Relaxed structures: Cu2ZnSiS2Te2

In Cu2ZnSiS2Te2, one Te atom in 8 was replaced by As, I or Bi. All runs used one cell of 32 atoms, in which the atoms and the lattice relaxed.

As substituting for Te in Cu2ZnSiS2Te2 (Fmm2), 1 in 8, relaxed in r2SCAN:
32
Lattice="0 -8.019 -0.0119 -7.6937 4.0178 5.6175 -7.6937 -4.0178 -5.6175" pbc="T T T"
Te -7.691 -10.082 -3.96
Te -7.736 -5.957 -3.965
Si -11.541 -7.908 -2.502
Zn -11.541 -4.161 -2.494
Zn -7.701 -8.021 -2.365
Si -3.847 -8.025 -2.389
Si -7.685 -4.005 -2.376
Zn -3.847 -3.999 -2.358
S -13.303 -8.002 -1.149
S -9.778 -8.002 -1.149
S -5.616 -8.048 -1.108
S -2.077 -8.048 -1.108
S -13.615 -3.997 -1.129
S -9.466 -3.997 -1.129
S -5.905 -4.011 -1.095
S -1.789 -4.011 -1.095
Cu -13.47 -6.008 -0.041
Cu -9.611 -6.008 -0.041
Cu -5.746 -6.031 -0.014
Cu -1.948 -6.031 -0.014
Cu -13.484 -1.985 -0.02
Cu -9.597 -1.985 -0.02
Cu -5.581 -2.037 0.118
Cu -2.113 -2.037 0.118
Te -11.541 -5.945 1.649
Te -7.696 -6.064 1.658
Te -3.847 -5.956 1.686
As -3.847 -2.068 1.706
Te -11.541 -2.045 1.66
Te -7.651 -1.939 1.653
Si -7.702 0.013 3.241
Zn -7.686 -4.003 3.252

As substituting for Te in Cu2ZnSiS2Te2 (Fmm2), 1 in 8, relaxed in PBEsol:
32
Lattice="0 -7.9586 -0.0125 -7.6101 3.988 5.5848 -7.6101 -3.988 -5.5848" pbc="T T T"
Te -7.656 -5.923 -3.953
Te -7.608 -9.994 -3.947
Si -11.415 -7.843 -2.499
Zn -11.415 -4.135 -2.456
Si -3.805 -7.963 -2.38
Si -7.601 -3.978 -2.366
Zn -7.614 -7.957 -2.34
Zn -3.805 -3.97 -2.327
S -5.571 -7.99 -1.081
S -2.039 -7.99 -1.081
S -13.17 -7.944 -1.125
S -9.66 -7.944 -1.125
S -13.447 -3.964 -1.103
S -9.383 -3.964 -1.103
S -5.827 -3.981 -1.062
S -1.783 -3.981 -1.062
Cu -13.324 -5.963 -0.053
Cu -9.507 -5.963 -0.053
Cu -5.681 -5.989 -0.026
Cu -1.929 -5.989 -0.026
Cu -13.338 -1.969 -0.031
Cu -9.492 -1.969 -0.031
Cu -5.527 -2.02 0.085
Cu -2.083 -2.02 0.085
Te -7.612 -6.006 1.638
Te -11.415 -5.913 1.63
Te -11.415 -2.016 1.641
Te -7.565 -1.935 1.632
Te -3.805 -5.927 1.673
As -3.805 -2.035 1.676
Zn -7.606 -3.969 3.245
Si -7.619 0.01 3.219

As substituting for Te in Cu2ZnSiS2Te2 (Fmm2), 1 in 8, relaxed in HSE06:
32
Lattice="0 -8.0712 -0.0114 -7.6718 4.0435 5.6879 -7.6718 -4.0435 -5.6879" pbc="T T T"
Te -7.671 -10.171 -3.988
Te -7.737 -5.985 -3.987
Si -11.508 -7.972 -2.518
Zn -11.508 -4.159 -2.524
Zn -7.685 -8.087 -2.411
Si -3.836 -8.077 -2.427
Si -7.668 -4.029 -2.41
Zn -3.836 -4.015 -2.407
S -13.254 -8.057 -1.171
S -9.761 -8.057 -1.171
S -13.589 -4.021 -1.151
S -9.426 -4.021 -1.151
S -5.589 -8.098 -1.146
S -2.083 -8.098 -1.146
S -5.902 -4.042 -1.133
S -1.77 -4.042 -1.133
Cu -5.727 -6.072 -0.018
Cu -1.945 -6.072 -0.018
Cu -13.432 -6.048 -0.043
Cu -9.583 -6.048 -0.043
Cu -13.453 -1.998 -0.011
Cu -9.563 -1.998 -0.011
Cu -5.539 -2.048 0.107
Cu -2.133 -2.048 0.107
Te -7.672 -6.128 1.7
Te -11.508 -5.962 1.691
Te -3.836 -5.968 1.727
Te -11.508 -2.07 1.707
Te -7.607 -1.941 1.701
As -3.836 -2.087 1.771
Zn -7.658 -4.043 3.277
Si -7.675 0.015 3.278

I substituting for Te in Cu2ZnSiS2Te2 (Fmm2), 1 in 8, relaxed in r2SCAN:
32
Lattice="0 -8.0542 0.0545 -7.8533 3.9894 5.6123 -7.8533 -3.9894 -5.6123" pbc="T T T"
Te -7.868 -10.133 -3.888
Te -7.922 -6.025 -3.908
Si -3.927 -8.022 -2.357
Si -7.875 -4.038 -2.382
Zn -3.927 -4.008 -2.381
Zn -7.885 -8.083 -2.283
Zn -11.78 -3.819 -2.287
Si -11.78 -8.028 -2.176
S -5.74 -7.984 -1.113
S -2.113 -7.984 -1.113
S -13.884 -4.071 -1.092
S -9.676 -4.071 -1.092
S -6.062 -4.02 -1.12
S -1.791 -4.02 -1.12
S -13.668 -8.126 -0.964
S -9.892 -8.126 -0.964
Cu -5.997 -1.946 -0.155
Cu -1.856 -1.946 -0.155
Cu -13.757 -6.072 0.066
Cu -9.803 -6.072 0.066
Cu -5.89 -5.998 0.053
Cu -1.963 -5.998 0.053
Cu -13.797 -2.085 0.08
Cu -9.763 -2.085 0.08
I -3.927 -1.89 1.563
Te -7.839 -6.143 1.724
Te -11.78 -5.999 1.705
Te -3.927 -5.922 1.705
Te -11.78 -2.096 1.666
Te -7.784 -2.036 1.705
Si -7.832 -0.048 3.231
Zn -7.821 -4.093 3.33

I substituting for Te in Cu2ZnSiS2Te2 (Fmm2), 1 in 8, relaxed in PBEsol:
32
Lattice="0 -7.9729 0.0108 -7.9109 3.9789 5.509 -7.9109 -3.9789 -5.509" pbc="T T T"
Te -7.914 -10.002 -3.894
Te -7.941 -5.956 -3.894
Zn -7.875 -7.987 -2.262
Si -3.955 -7.962 -2.349
Si -7.911 -3.984 -2.344
Zn -3.955 -3.98 -2.315
Si -11.866 -8.078 -2.174
Zn -11.866 -3.809 -2.166
S -13.774 -7.982 -1.052
S -9.958 -7.982 -1.052
S -5.768 -7.947 -1.084
S -2.143 -7.947 -1.084
S -13.989 -4.006 -1.08
S -9.743 -4.006 -1.08
S -6.065 -3.994 -1.104
S -1.846 -3.994 -1.104
Cu -6.006 -1.974 -0.102
Cu -1.905 -1.974 -0.102
Cu -13.853 -5.99 0.024
Cu -9.88 -5.99 0.024
Cu -5.947 -5.966 0.012
Cu -1.964 -5.966 0.012
Cu -13.869 -2.012 0.016
Cu -9.864 -2.012 0.016
Te -7.908 -6.024 1.615
Te -11.866 -5.94 1.6
Te -3.955 -5.923 1.586
Te -11.866 -2.035 1.585
Te -7.88 -1.977 1.615
I -3.955 -2.025 1.654
Zn -7.947 -4.008 3.247
Si -7.911 -0.005 3.165

I substituting for Te in Cu2ZnSiS2Te2 (Fmm2), 1 in 8, relaxed in HSE06:
32
Lattice="0 -8.1203 0.0667 -7.827 4.0141 5.6738 -7.827 -4.0141 -5.6738" pbc="T T T"
Te -7.843 -10.239 -3.888
Te -7.907 -6.059 -3.917
Si -3.913 -8.082 -2.378
Si -7.853 -4.074 -2.406
Zn -3.913 -4.036 -2.427
Zn -7.885 -8.149 -2.315
Zn -11.74 -3.845 -2.335
Si -11.74 -8.076 -2.21
S -5.71 -8.041 -1.138
S -2.117 -8.041 -1.138
S -13.851 -4.104 -1.115
S -9.629 -4.104 -1.115
S -6.062 -4.05 -1.143
S -1.765 -4.05 -1.143
S -13.592 -8.204 -0.968
S -9.889 -8.204 -0.968
Cu -5.98 -1.95 -0.161
Cu -1.847 -1.95 -0.161
Cu -13.713 -6.127 0.076
Cu -9.768 -6.127 0.076
Cu -5.87 -6.045 0.068
Cu -1.957 -6.045 0.068
Cu -13.759 -2.109 0.098
Cu -9.722 -2.109 0.098
I -3.913 -1.873 1.579
Te -11.74 -2.138 1.715
Te -7.811 -6.225 1.785
Te -11.74 -6.033 1.762
Te -3.913 -5.959 1.765
Te -7.747 -2.045 1.757
Si -7.801 -0.06 3.268
Zn -7.769 -4.135 3.359

Bi substituting for Te in Cu2ZnSiS2Te2 (Fmm2), 1 in 8, relaxed in r2SCAN:
32
Lattice="0 -8.0908 -0.0009 -7.7348 4.046 5.6521 -7.7348 -4.046 -5.6521" pbc="T T T"
Te -7.742 -10.199 -3.957
Te -7.825 -6.033 -3.956
Zn -7.792 -8.125 -2.374
Si -3.867 -8.078 -2.418
Si -11.602 -8.038 -2.411
Zn -11.602 -4.052 -2.358
Si -7.764 -4.056 -2.386
Zn -3.867 -4.029 -2.399
S -5.662 -8.051 -1.153
S -2.073 -8.051 -1.153
S -13.388 -8.112 -1.077
S -9.817 -8.112 -1.077
S -5.959 -4.074 -1.14
S -1.776 -4.074 -1.14
S -13.708 -4.042 -1.062
S -9.496 -4.042 -1.062
Cu -5.843 -2.015 -0.14
Cu -1.892 -2.015 -0.14
Cu -13.547 -6.085 -0.005
Cu -9.657 -6.085 -0.005
Cu -5.772 -6.062 0.02
Cu -1.963 -6.062 0.02
Cu -13.591 -2.024 0.045
Cu -9.614 -2.024 0.045
Bi -3.867 -1.991 1.592
Te -7.727 -6.153 1.696
Te -11.602 -5.991 1.681
Te -3.867 -5.999 1.746
Te -11.602 -2.067 1.668
Te -7.645 -1.987 1.696
Zn -7.678 -4.079 3.278
Si -7.705 -0.01 3.266

Bi substituting for Te in Cu2ZnSiS2Te2 (Fmm2), 1 in 8, relaxed in PBEsol:
32
Lattice="0 -8.0243 -0.0023 -7.6481 4.0138 5.6229 -7.6481 -4.0138 -5.6229" pbc="T T T"
Te -7.653 -10.109 -3.947
Te -7.755 -5.999 -3.949
Zn -7.702 -8.063 -2.352
Si -11.472 -7.964 -2.408
Si -3.824 -8.008 -2.415
Si -7.681 -4.029 -2.38
Zn -3.824 -3.995 -2.372
Zn -11.472 -4.016 -2.316
S -13.25 -8.048 -1.054
S -9.694 -8.048 -1.054
S -5.616 -7.977 -1.133
S -2.033 -7.977 -1.133
S -5.878 -4.044 -1.114
S -1.77 -4.044 -1.114
S -13.537 -4.01 -1.032
S -9.408 -4.01 -1.032
Cu -5.776 -1.996 -0.176
Cu -1.873 -1.996 -0.176
Cu -13.393 -6.038 -0.018
Cu -9.551 -6.038 -0.018
Cu -5.706 -6.012 0.013
Cu -1.942 -6.012 0.013
Cu -13.448 -2.007 0.038
Cu -9.496 -2.007 0.038
Te -11.472 -2.032 1.646
Bi -3.824 -1.952 1.573
Te -7.643 -6.095 1.676
Te -11.472 -5.952 1.662
Te -3.824 -5.962 1.733
Te -7.541 -1.986 1.674
Si -7.615 -0.015 3.243
Zn -7.594 -4.049 3.271

Bi substituting for Te in Cu2ZnSiS2Te2 (Fmm2), 1 in 8, relaxed in HSE06:
32
Lattice="0 -8.1506 -0.0003 -7.7176 4.0755 5.7129 -7.7176 -4.0755 -5.7129" pbc="T T T"
Te -7.722 -10.292 -3.973
Te -7.839 -6.058 -3.97
Si -3.859 -8.131 -2.453
Zn -7.779 -8.187 -2.413
Si -11.576 -8.107 -2.427
Zn -11.576 -4.078 -2.392
Si -7.747 -4.084 -2.414
Zn -3.859 -4.055 -2.447
S -5.634 -8.108 -1.185
S -2.083 -8.108 -1.185
S -5.954 -4.108 -1.172
S -1.764 -4.108 -1.172
S -13.345 -8.175 -1.098
S -9.808 -8.175 -1.098
S -13.694 -4.067 -1.087
S -9.459 -4.067 -1.087
Cu -5.814 -2.033 -0.166
Cu -1.904 -2.033 -0.166
Cu -13.516 -6.129 -0.009
Cu -9.637 -6.129 -0.009
Cu -5.757 -6.109 0.029
Cu -1.961 -6.109 0.029
Cu -13.578 -2.039 0.057
Cu -9.575 -2.039 0.057
Bi -3.859 -2.027 1.641
Te -7.714 -6.216 1.74
Te -11.576 -6.013 1.721
Te -11.576 -2.094 1.704
Te -7.596 -1.983 1.743
Te -3.859 -6.03 1.794
Zn -7.656 -4.111 3.3
Si -7.688 -0.009 3.298
